Crystal record: Li3RuC4 (Immm)

Li3RuC4 was modelled from Sc3RuC4 (Immm) by replacing Sc by Li.

How was it computed?
The geometry is from PBEsol (420 eV cutoff) under symmetry constraints. Values from the machine-learned potential MACE-MPA-0 and r2SCAN follow a separate relaxation.

Computing times, on virtual CPUs of a shared Intel Xeon (Granite Rapids) server
Method | k-points | One run
PBEsol | 12×12×12 | 1.9 min on 1 CPU
r2SCAN | 12×12×12 | 2.2 min on 1 CPU
MACE-MPA-0 | n/a | under 1 s on 1 CPU
One run is the wall time to compute the 8-atom cell from scratch, at fixed geometry with those k-points, plus any analysis of its bands, orbitals and charges, which differs between methods.

A machine-learned potential finds that this structure, once disturbed, distorts and gains at least 6 meV per atom. The density of states is a broadened average over interpolated bands, and can be 20% or more from the value at the Fermi level itself. The formation energy's elemental references include diamond-cubic C.

What does the calculation predict?
Property | PBEsol | MACE-MPA-0 | r2SCAN
Formation energy (eV/atom) | 0.197 | 0.181 | 0.075
Volume per atom (Å³) | 10.19 | 11.23 | 10.47
Bulk modulus (GPa) | n/a | 67 | n/a
Density of states at E_F (states/eV per atom) | 0.29 | n/a | 0.29
Highest phonon at Γ (cm⁻¹) | 1701 | 1601 | n/a

It has no band gap in PBEsol, and the states at the Fermi level are mainly Ru d and C p.

What is known of its stability?
At 0 K, PBEsol finds no imaginary vibration at the zone centre, though MACE-MPA-0 finds it unstable, with imaginary vibration at the zone centre (down to 71i cm⁻¹). In PBEsol it is unstable against its elements.

Where are the atoms?
The crystal is orthorhombic (Immm). Its primitive cell in POSCAR format:
Li3RuC4
1.0
0 -3.2965 0
-4.3961 0 0
2.1981 1.6482 -5.6246
C Li Ru
4 3 1
Direct
0.3835 0.5293 0.767
0.6165 0.4707 0.233
0.6165 0.7623 0.233
0.3835 0.2377 0.767
0.1862 0.1862 0.3725
0.8138 0.8138 0.6275
0 0.5 0
0.5 0 0